Relaxed structures: HfMnRuRh

In HfMnRuRh, every Ru atom was replaced by Pd, Pt or Au. Each began in the structure of HfMnRuRh, and the atoms and the lattice relaxed within its symmetry.

HfMnRuRh (F-43m), spin-polarized, relaxed in OFR2 (VASP):
{"group": "F-43m", "cell": {"a": 6.227}, "sites": [["Hf", "4a", 0, 0, 0], ["Mn", "4b", 0, 0, 0.5], ["Rh", "4c", 0.25, 0.25, 0.25], ["Ru", "4d", 0.25, 0.25, 0.75]]}

HfMnPdRh (F-43m), spin-polarized, unstable to distortion according to a learned potential, relaxed in PBEsol (our DFT code):
{"group": "F-43m", "cell": {"a": 6.296}, "sites": [["Hf", "4a", 0, 0, 0], ["Mn", "4b", 0, 0, 0.5], ["Pd", "4d", 0.25, 0.25, 0.75], ["Rh", "4c", 0.25, 0.25, 0.25]]}

HfMnPdRh (F-43m), spin-polarized, unstable to distortion according to a learned potential, relaxed in LDA (VASP):
{"group": "F-43m", "cell": {"a": 6.219}, "sites": [["Hf", "4a", 0, 0, 0], ["Mn", "4b", 0, 0, 0.5], ["Pd", "4d", 0.25, 0.25, 0.75], ["Rh", "4c", 0.25, 0.25, 0.25]]}

HfMnPdRh (F-43m), spin-polarized, unstable to distortion according to a learned potential, relaxed in OFR2 (VASP):
{"group": "F-43m", "cell": {"a": 6.31}, "sites": [["Hf", "4a", 0, 0, 0], ["Mn", "4b", 0, 0, 0.5], ["Pd", "4d", 0.25, 0.25, 0.75], ["Rh", "4c", 0.25, 0.25, 0.25]]}

HfMnPdRh (F-43m), spin-polarized, unstable to distortion according to a learned potential, relaxed in HSE06 (our DFT code):
{"group": "F-43m", "cell": {"a": 6.398}, "sites": [["Hf", "4a", 0, 0, 0], ["Mn", "4b", 0, 0, 0.5], ["Pd", "4d", 0.25, 0.25, 0.75], ["Rh", "4c", 0.25, 0.25, 0.25]]}

HfMnPtRh (F-43m), spin-polarized, unstable to distortion according to a learned potential, relaxed in LDA (VASP):
{"group": "F-43m", "cell": {"a": 6.246}, "sites": [["Hf", "4a", 0, 0, 0], ["Mn", "4b", 0, 0, 0.5], ["Pt", "4d", 0.25, 0.25, 0.75], ["Rh", "4c", 0.25, 0.25, 0.25]]}

HfMnPtRh (F-43m), spin-polarized, unstable to distortion according to a learned potential, relaxed in OFR2 (VASP):
{"group": "F-43m", "cell": {"a": 6.324}, "sites": [["Hf", "4a", 0, 0, 0], ["Mn", "4b", 0, 0, 0.5], ["Pt", "4d", 0.25, 0.25, 0.75], ["Rh", "4c", 0.25, 0.25, 0.25]]}

HfMnPtRh (F-43m), spin-polarized, unstable to distortion according to a learned potential, relaxed in HSE06 (our DFT code):
{"group": "F-43m", "cell": {"a": 6.4}, "sites": [["Hf", "4a", 0, 0, 0], ["Mn", "4b", 0, 0, 0.5], ["Pt", "4d", 0.25, 0.25, 0.75], ["Rh", "4c", 0.25, 0.25, 0.25]]}

HfMnAuRh (F-43m), spin-polarized, unstable to distortion according to a learned potential, relaxed in LDA (VASP):
{"group": "F-43m", "cell": {"a": 6.32}, "sites": [["Au", "4d", 0.25, 0.25, 0.75], ["Hf", "4a", 0, 0, 0], ["Mn", "4b", 0, 0, 0.5], ["Rh", "4c", 0.25, 0.25, 0.25]]}

HfMnAuRh (F-43m), spin-polarized, unstable to distortion according to a learned potential, relaxed in OFR2 (VASP):
{"group": "F-43m", "cell": {"a": 6.407}, "sites": [["Au", "4d", 0.25, 0.25, 0.75], ["Hf", "4a", 0, 0, 0], ["Mn", "4b", 0, 0, 0.5], ["Rh", "4c", 0.25, 0.25, 0.25]]}

HfMnAuRh (F-43m), spin-polarized, unstable to distortion according to a learned potential, relaxed in HSE06 (our DFT code):
{"group": "F-43m", "cell": {"a": 6.493}, "sites": [["Au", "4d", 0.25, 0.25, 0.75], ["Hf", "4a", 0, 0, 0], ["Mn", "4b", 0, 0, 0.5], ["Rh", "4c", 0.25, 0.25, 0.25]]}

HfMnAuRh (F-43m), held on the lattice of HfMnRuRh, spin-polarized, relaxed in r2SCAN (our DFT code):
{"group": "F-43m", "cell": {"a": 6.275}, "sites": [["Au", "4d", 0.25, 0.25, 0.75], ["Hf", "4a", 0, 0, 0], ["Mn", "4b", 0, 0, 0.5], ["Rh", "4c", 0.25, 0.25, 0.25]]}

HfMnAuRh (F-43m), held on the lattice of HfMnRuRh, spin-polarized, relaxed in PBEsol (our DFT code):
{"group": "F-43m", "cell": {"a": 6.214}, "sites": [["Au", "4d", 0.25, 0.25, 0.75], ["Hf", "4a", 0, 0, 0], ["Mn", "4b", 0, 0, 0.5], ["Rh", "4c", 0.25, 0.25, 0.25]]}

HfMnAuRh (F-43m), held on the lattice of HfMnRuRh, spin-polarized, relaxed in LDA (VASP):
{"group": "F-43m", "cell": {"a": 6.149}, "sites": [["Au", "4d", 0.25, 0.25, 0.75], ["Hf", "4a", 0, 0, 0], ["Mn", "4b", 0, 0, 0.5], ["Rh", "4c", 0.25, 0.25, 0.25]]}

HfMnAuRh (F-43m), held on the lattice of HfMnRuRh, spin-polarized, relaxed in OFR2 (VASP):
{"group": "F-43m", "cell": {"a": 6.227}, "sites": [["Au", "4d", 0.25, 0.25, 0.75], ["Hf", "4a", 0, 0, 0], ["Mn", "4b", 0, 0, 0.5], ["Rh", "4c", 0.25, 0.25, 0.25]]}

HfMnAuRh (F-43m), held on the lattice of HfMnRuRh, spin-polarized, relaxed in HSE06 (our DFT code):
{"group": "F-43m", "cell": {"a": 6.298}, "sites": [["Au", "4d", 0.25, 0.25, 0.75], ["Hf", "4a", 0, 0, 0], ["Mn", "4b", 0, 0, 0.5], ["Rh", "4c", 0.25, 0.25, 0.25]]}
